TiRuCoSi3 (R3m)

The starting structure is that of CoSi2 (Fm-3m), with 1/4 of the Si replaced by Ti and 1/2 of the Co replaced by Ru in one ordered arrangement.

How was it computed?
Structure relaxed by r2SCAN in our DFT code. Relaxed separately: the hybrid HSE06 (our DFT code) and PBEsol (our DFT code).

Computing times, on virtual CPUs of a shared AMD EPYC server
Method | k-points | One run
r2SCAN (our DFT code) | 10×10×10 | 72 s on 1 CPU
r2SCAN (VASP) | 10×10×10 | not given
PBEsol (our DFT code) | 10×10×10 | 41 s on 1 CPU
MN15-L (VASP) | 10×10×10 | not given
r2SCAN+rVV10 (our DFT code) | 10×10×10 | 38 s on 1 CPU
HSE06 (our DFT code) | 8×8×8 | 78 s on 4 CPUs
RPA@r2SCAN (VASP) | n/a | not given
One run is the wall time to compute the 6-atom cell from scratch, at fixed geometry with those k-points, plus any analysis of its bands, orbitals and charges, which differs between methods. The RPA's time for a cell covers about twenty starts of its program, on the primitive cell and several k-meshes, which count as one run.

A machine-learned potential finds that this structure, once disturbed, distorts and gains at least 91 meV per atom. The properties listed below are for a state with no moment on Co. HSE06 tends to make a metal's bands too wide and its moments too large, so a GGA is often nearer to measurement. The density of states is a broadened average over interpolated bands, and can be 20% or more from the value at the Fermi level itself.

Where are the atoms?
The crystal is trigonal (R3m). Its primitive cell in fractional coordinates:
a, b, c = 4.011, 4.011, 6.656 Å; α, β, γ = 107.54°, 107.54°, 60°
Si 0.1382 0.1382 0.4144
Si 0.3687 0.3687 0.1061
Si 0.8694 0.8694 0.6083
Ti 0.6187 0.6187 0.856
Co 0.4979 0.4979 0.4936
Ru 0.0072 0.0072 0.0215

What is known of its stability?
At 0 K, PBEsol finds it unstable against strain. The RPA's numerical error is about 5 meV per atom in a crystal with a clear gap and 15 in one without, or at times three times that, so it doesn't resolve smaller differences. Its formation energies count from magnetic elements whose own energies can be 0.1 to 0.2 eV per atom off. In RPA@r2SCAN (VASP), at the r2SCAN geometry, this crystal's formation energy from the elements is −0.316 eV/atom.

What does the calculation predict?
Method | Formation energy (eV/atom) | Volume per atom (Å³) | Density of states at E_F (states/eV per atom) | Highest phonon at Γ (cm⁻¹)
r2SCAN | −0.426 | 14.49 | 0.40 | n/a
HSE06 | −0.421 | 14.34 | 0.21 | n/a
PBEsol | −0.496 | 14.34 | 0.49 | 360

It has no band gap in r2SCAN. It has none in HSE06 either.